Relaxed structures: Sn3N4

In Sn3N4, a fraction x of the Sn atoms was replaced by Ge. Every composition used one cell of 14 atoms with 6 of these sites, and the atoms and the lattice relaxed.

Sn2GeN4 (I-42d), relaxed in PBEsol:
{"group": "I-42d", "cell": {"a": 7.267, "c": 6.745}, "sites": [["Ge", "4a", 0, 0, 0], ["N", "16e", 0.0327, 0.2288, 0.8818], ["Sn", "8d", 0.1928, 0.25, 0.625]]}

SnGe2N4 (I-42d), relaxed in PBEsol:
{"group": "I-42d", "cell": {"a": 7.016, "c": 7.042}, "sites": [["Ge", "8d", 0.1053, 0.25, 0.625], ["N", "16e", 0.0318, 0.7469, 0.3996], ["Sn", "4a", 0, 0, 0]]}
